Relaxed structures: BaUTe4

Films of BaUTe4 were cut with (100) or (110) faces. Each has the bulk's composition, and bare surfaces. The in-plane lattice was held at the bulk's, and all atoms relaxed.

BaUTe4 (C2/m), spin-polarized, relaxed in PBEsol (VASP):
{"group": "C2/m", "cell": {"a": 15.915, "b": 6.246, "c": 10.202, "beta": 129.56}, "sites": [["Ba", "4i", 0.1028, 0, 0.8951], ["Te", "4i", 0.1022, 0, 0.5387], ["Te", "4i", 0.1076, 0.5, 0.7657], ["Te", "8j", 0.1417, 0.2493, 0.2385], ["U", "4i", 0.1434, 0.5, 0.5017]]}

BaUTe4 (C2/m), spin-polarized, relaxed in r2SCAN (our DFT code) (doubtful):
{"group": "C2/m", "cell": {"a": 16.467, "b": 6.262, "c": 10.691, "beta": 129.18}, "sites": [["Ba", "4i", 0.101, 0, 0.3059], ["Te", "4i", 0.0971, 0, 0.6515], ["Te", "4i", 0.1127, 0.5, 0.4499], ["Te", "8j", 0.1429, 0.2493, 0.0431], ["U", "4i", 0.1365, 0.5, 0.7709]]}

The (100) surface of BaUTe4 (C2/m), 12.3 Å film, spin-polarized, relaxed in PBEsol (VASP):
24
Lattice="10.2025 0 0 0 6.2461 0 0 0 22.653" pbc="T T F"
Te 6.237 1.566 6.304
Te 6.237 4.68 6.304
U 8.734 0 6.859
Te 9.479 3.123 6.882
Te 1.587 0 6.984
Ba 3.138 3.123 6.997
Te 0.691 3.123 9.36
Ba 7.158 3.123 9.378
Te 8.495 0 9.786
U 1.436 0 10.019
Te 4.116 1.551 10.018
Te 4.116 4.695 10.018
Te 0.889 1.572 12.635
U 3.569 3.123 12.634
Te 0.889 4.674 12.635
Te 6.713 3.123 12.867
Te 4.314 0 13.293
Ba 8.049 0 13.275
Ba 1.866 0 15.656
Te 3.418 3.123 15.669
Te 5.728 0 15.771
U 6.473 3.123 15.794
Te 8.97 1.557 16.349
Te 8.97 4.689 16.349

The (100) surface of BaUTe4 (C2/m), 12.3 Å film, spin-polarized, relaxed in r2SCAN (our DFT code):
24
Lattice="10.6881 0 0 0 6.2633 0 0 0 22.653" pbc="T T F"
Te 6.478 1.558 6.121
Te 6.478 4.705 6.121
Te 1.603 0 6.797
U 9.096 0 6.78
Te 9.864 3.132 6.815
Ba 3.251 3.132 6.926
Te 0.617 3.132 9.201
Ba 7.363 3.132 9.314
Te 8.859 0 9.772
U 1.437 0 9.912
Te 4.224 1.551 10.005
Te 4.224 4.713 10.005
Te 1.019 1.581 12.648
Te 1.019 4.682 12.648
U 3.806 3.132 12.741
Te 7.072 3.132 12.881
Ba 8.568 0 13.339
Te 4.626 0 13.452
Ba 1.992 0 15.727
Te 6.068 0 15.838
Te 3.64 3.132 15.856
U 6.835 3.132 15.873
Te 9.453 1.573 16.532
Te 9.453 4.69 16.532

The (110) surface of BaUTe4 (C2/m), 11.1 Å film, spin-polarized, relaxed in PBEsol (VASP):
24
Lattice="8.5486 0.0008 0 -2.5004 8.2157 0 0 0 22.935" pbc="T T F"
Te 4.095 5.501 6.465
Te 0.03 5.321 6.59
U 2.179 3.504 7.235
Te 1.007 0.809 7.856
Ba 2.006 7.706 8.043
Te 6.702 2.249 8.152
Ba 6.21 5.553 9.09
Te 4.152 2.661 9.375
Te 1.09 4.598 9.738
U -0.039 1.809 10.676
Te -0.291 7.915 10.714
Te 3.917 7.738 10.88
Te 6.478 3.653 12.055
Te 2.137 3.475 12.221
U 4.386 1.365 12.259
Te 0.757 6.792 13.197
Te 0.195 0.513 13.56
Ba 4.185 5.838 13.845
Te 6.194 0.926 14.783
Ba -0.159 3.684 14.892
Te 3.34 2.365 15.079
U -0.333 7.885 15.7
Te 1.817 6.069 16.345
Te 6.3 5.889 16.47
